Relaxed structures: AgAlSTe

In AgAlSTe, a fraction x of the Te atoms was replaced by Se. Every composition used one cell of 8 atoms with 2 of these sites, and the atoms and the lattice relaxed.

AgAlSTe (Cc), relaxed in rMS-RPBEl (VASP):
{"group": "Cc", "cell": {"a": 8.57, "b": 8.594, "c": 6.942, "beta": 125.45}, "sites": [["Ag", "4a", 0.4958, 0.3592, 0.4989], ["Al", "4a", 0.4625, 0.1068, 0.0035], ["S", "4a", 0.3681, 0.1026, 0.2524], ["Te", "4a", 0.3385, 0.3642, 0.7523]]}

Ag2Al2S2TeSe (P1), relaxed in HSE06 (VASP):
8
Lattice="4.1817 -4.1867 -0.0513 4.2715 4.2761 0.0297 -4.0049 0.012 5.4507" pbc="T T T"
Te 0.372 -1.142 1.33
S 4.322 -0.818 1.336
Al 2.545 -0.953 2.744
Ag 2.273 3.143 2.801
S 2.323 0.878 4.076
Se -1.527 1.22 4.084
Ag 0.274 -2.92 5.335
Al 0.475 0.981 5.389

Ag2Al2S2TeSe (P1), relaxed in PBEsol (VASP):
8
Lattice="4.1109 -4.1187 -0.0576 4.1814 4.1892 0.0124 -3.9436 0.0128 5.4933" pbc="T T T"
Te 0.328 -1.071 1.324
S 4.281 -0.838 1.346
Al 2.496 -0.954 2.752
Ag 2.222 3.032 2.819
S 2.303 0.879 4.102
Se -1.562 1.142 4.102
Ag 0.255 -2.824 5.357
Al 0.449 0.955 5.421

Ag2Al2S2TeSe (P1), relaxed in rMS-RPBEl (VASP):
8
Lattice="4.1916 -4.1998 -0.0569 4.2751 4.2832 0.0191 -4.0215 0.0113 5.52" pbc="T T T"
Te 0.345 -1.128 1.342
S 4.327 -0.825 1.346
Al 2.539 -0.952 2.771
Ag 2.295 3.136 2.807
S 2.323 0.888 4.123
Se -1.559 1.211 4.123
Ag 0.294 -2.948 5.426
Al 0.46 0.979 5.444

AgAlSSe (Cc), relaxed in HSE06 (VASP):
{"group": "Cc", "cell": {"a": 8.3, "b": 8.307, "c": 6.688, "beta": 127.2}, "sites": [["Ag", "4a", 0.4885, 0.3627, 0.5021], ["Al", "4a", 0.4718, 0.1194, 0.0015], ["S", "4a", 0.3727, 0.0996, 0.2502], ["Se", "4a", 0.3318, 0.3579, 0.7533]]}

AgAlSSe (Cc), relaxed in rMS-RPBEl (VASP):
{"group": "Cc", "cell": {"a": 8.321, "b": 8.328, "c": 6.746, "beta": 127.01}, "sites": [["Ag", "4a", 0.4877, 0.362, 0.5025], ["Al", "4a", 0.4718, 0.1193, 0.0012], ["S", "4a", 0.3716, 0.1004, 0.2495], ["Se", "4a", 0.3338, 0.3597, 0.7538]]}
